Relaxed structures: BeZn4S5

In BeZn4S5, every Zn atom was replaced by Mg, Cu, Cd or Hg. Each began in the structure of BeZn4S5, and the atoms and the lattice relaxed within its symmetry.

BeZn4S5 (R3m), relaxed in PBEsol (VASP):
{"group": "R3m", "cell": {"a": 3.72, "c": 45.687}, "sites": [["Be", "3a", 0, 0, 0.8004], ["S", "3a", 0, 0, 0.0516], ["S", "3a", 0, 0, 0.2478], ["S", "3a", 0, 0, 0.4539], ["S", "3a", 0, 0, 0.6497], ["S", "3a", 0, 0, 0.846], ["Zn", "3a", 0, 0, 0.0011], ["Zn", "3a", 0, 0, 0.1973], ["Zn", "3a", 0, 0, 0.4031], ["Zn", "3a", 0, 0, 0.5992]]}

BeMg4S5 (R3m), relaxed in PBEsol (VASP):
{"group": "R3m", "cell": {"a": 3.869, "c": 48.147}, "sites": [["Be", "3a", 0, 0, 0.8011], ["Mg", "3a", 0, 0, 0.0017], ["Mg", "3a", 0, 0, 0.196], ["Mg", "3a", 0, 0, 0.4046], ["Mg", "3a", 0, 0, 0.5989], ["S", "3a", 0, 0, 0.0522], ["S", "3a", 0, 0, 0.2465], ["S", "3a", 0, 0, 0.4554], ["S", "3a", 0, 0, 0.6494], ["S", "3a", 0, 0, 0.8442]]}

BeCu4S5 (R3m), relaxed in PBEsol (VASP):
{"group": "R3m", "cell": {"a": 3.552, "c": 44.812}, "sites": [["Be", "3a", 0, 0, 0.8001], ["Cu", "3a", 0, 0, 0.0011], ["Cu", "3a", 0, 0, 0.1985], ["Cu", "3a", 0, 0, 0.4025], ["Cu", "3a", 0, 0, 0.5998], ["S", "3a", 0, 0, 0.0504], ["S", "3a", 0, 0, 0.2483], ["S", "3a", 0, 0, 0.4531], ["S", "3a", 0, 0, 0.6493], ["S", "3a", 0, 0, 0.847]]}

BeHg4S5 (R3m), unstable to distortion according to a learned potential, relaxed in PBEsol (VASP):
{"group": "R3m", "cell": {"a": 3.994, "c": 50.163}, "sites": [["Be", "3a", 0, 0, 0.8009], ["Hg", "3a", 0, 0, 0.003], ["Hg", "3a", 0, 0, 0.1954], ["Hg", "3a", 0, 0, 0.407], ["Hg", "3a", 0, 0, 0.5992], ["S", "3a", 0, 0, 0.0525], ["S", "3a", 0, 0, 0.2449], ["S", "3a", 0, 0, 0.4569], ["S", "3a", 0, 0, 0.6487], ["S", "3a", 0, 0, 0.8416]]}
